Orthorhombic Hf3Fe2Si3 from first principles

The starting structure is Materials Project mp-1105701.

Method
VASP relaxed the atoms and the lattice in PBE, with PBE PAW potentials (Si, Fe_pv, Hf_pv), a 520 eV cutoff, Gaussian smearing of 0.1 eV and 7×7×2 k-points along the computed cell's own vectors. The spins are collinear and spin–orbit coupling is left out, so no moment has an orbital part. An atom's moment is the part within a sphere round it, so the atoms' moments needn't add up to the cell's.

Computing times, on virtual CPUs of a shared Intel Xeon server
Method | k-points | Work | Runs | Total CPU time
PBE (VASP) | 7×7×2 | 1 cell of 16 atoms, relaxed | 5 | 3.1 h
A total includes any relaxation, mostly from another method's geometry, and further runs for band edges, spin states, other properties or references, whose cells and meshes can differ.

The PBE formation energy is against the pure elements, each relaxed by the same method, and has no fitted corrections. In a test on known compounds, such values lay typically 0.05 eV per atom from measured enthalpies, and over 0.18 in one case of ten. It doesn't show whether the crystal is stable against other compounds.

Structure
The crystal is orthorhombic (Cmcm). Its 16-atom cell in extended XYZ format, in Å:
16
Lattice="1.9196 -4.9627 0 1.9196 4.9627 0 0 0 12.8377" pbc="T T T"
Si 1.92 -1.111 12.291
Si 1.92 1.111 0.546
Si 1.92 -1.111 6.965
Si 1.92 1.111 5.873
Si 1.92 1.639 9.628
Si 1.92 -1.639 3.209
Fe 1.92 -2.773 5.372
Fe 1.92 2.773 7.465
Fe 1.92 -2.773 1.046
Fe 1.92 2.773 11.791
Hf 1.92 -4.188 11.373
Hf 1.92 4.188 1.464
Hf 1.92 -4.188 7.883
Hf 1.92 4.188 4.955
Hf 1.92 -1.352 9.628
Hf 1.92 1.352 3.209

Spin moments in μB, in the same order of atoms:
PBE: 0.00 0.00 0.00 0.00 0.00 0.00 0.00 0.00 0.00 0.00 0.00 0.00 0.00 0.00 0.00 0.00

Results
Net spin moment of the 16-atom cell: PBE gives 0.00 μB
Formation energy: PBE gives −0.768 eV/atom
Volume: PBE gives 15.29 Å³ per atom

In PBE the state given has no atom with a moment of 0.1 μB or more, and no gap or one of under 0.1 eV. Its spins started with sizes of 3 μB on Fe. The crystal was first relaxed from a start with parallel spins, and two other patterns of signs were then tried at that geometry. Both ended with much the same moments as the first. An order that wasn't tried may lie lower. The relaxation kept the symmetry of the atoms and their starting spins. Any distortions of under 0.02 Å were then averaged out.